Hexagonal InZn4VO7 from first principles

The starting structure is that of Zn4InGaO7 (P63/mmc), with Ga replaced by V.

VASP relaxed the atoms and the lattice in PBE+U, with PBE PAW potentials (O, V_pv, Zn, In_d), a 520 eV cutoff, Gaussian smearing of 0.05 eV, U = 3.25 eV on V d and 8×8×1 k-points along the computed cell's own vectors. r2SCAN was run once at that geometry, with no U, from the same starting spins. The spins are collinear and spin–orbit coupling is left out, so no moment has an orbital part. An atom's moment is the part within a sphere round it, so the atoms' moments needn't add up to the cell's. In a test, such moments on V to Ni lay typically 0.2 to 0.4 μB from measured ordered moments. In a test, a search of spin orders like the one below ended with antiparallel spins for three in four known antiferromagnets, and with parallel ones for seven in eight ferromagnets.

Computing times, on virtual CPUs of a shared Intel Xeon server
Method | k-points | Work | Runs | Total CPU time
PBE+U (VASP) | 8×8×1 | 1 cell of 26 atoms, relaxed | 3 | 1.9 h
r2SCAN (VASP) | 8×8×1 | 1 cell of 26 atoms, fixed geometry | 1 | 95 min
A total includes any relaxation, mostly from another method's geometry, and further runs for band edges, spin states, other properties or references, whose cells and meshes can differ.

The PBE+U formation energy is against the pure elements, each relaxed by the same method but with no U on V. It includes the fitted corrections of Wang et al. (2021) that the Materials Project uses: −0.687 eV for each O and −1.700 eV for each V. In a test on known compounds, such values lay typically 0.05 eV per atom from measured enthalpies, and over 0.18 in one case of ten. It doesn't show whether the crystal is stable against other compounds.

The crystal is hexagonal, P63/mmc (No. 194), with a = 3.340 Å, c = 33.723 Å. These and the sites are of the conventional cell, and the computed one has 26 atoms.

Element | Site | Position | Spin moment in PBE+U (μB) | Spin moment in r2SCAN (μB)
O | 4f | 2/3, 1/3, 0.0325 | 0.00 | 0.00
O | 4e | 0, 0, 0.1099 | 0.00 | 0.00
O | 4f | 2/3, 1/3, 0.1882 | 0.01 | 0.02
O | 2b | 0, 0, 1/4 | −0.04 | −0.10
V | 2d | 2/3, 1/3, 1/4 | 1.89 | 1.86
Zn | 4f | 2/3, 1/3, 0.0914 | 0.00 | 0.00
Zn | 4e | 0, 0, 0.1691 | 0.01 | 0.01
In | 2a | 0, 0, 0 | 0.00 | 0.00

Net spin moment of the 26-atom cell: PBE+U gives 4.00 μB, r2SCAN gives 4.00 μB
Formation energy: PBE+U gives −1.915 eV/atom
Volume: PBE+U gives 12.53 Å³ per atom

In PBE+U the state given has parallel spins, and a gap at the computed k-points. Its spins started with sizes of 3 μB on V. The crystal was first relaxed from a start with parallel spins, and one other pattern of signs was then tried at that geometry. The first state is the one given. The other had antiparallel spins that cancel, and lay 10 meV per atom of V above it. An order that wasn't tried may lie lower. The relaxation kept the symmetry of the atoms and their starting spins. Any distortions of under 0.02 Å were then averaged out.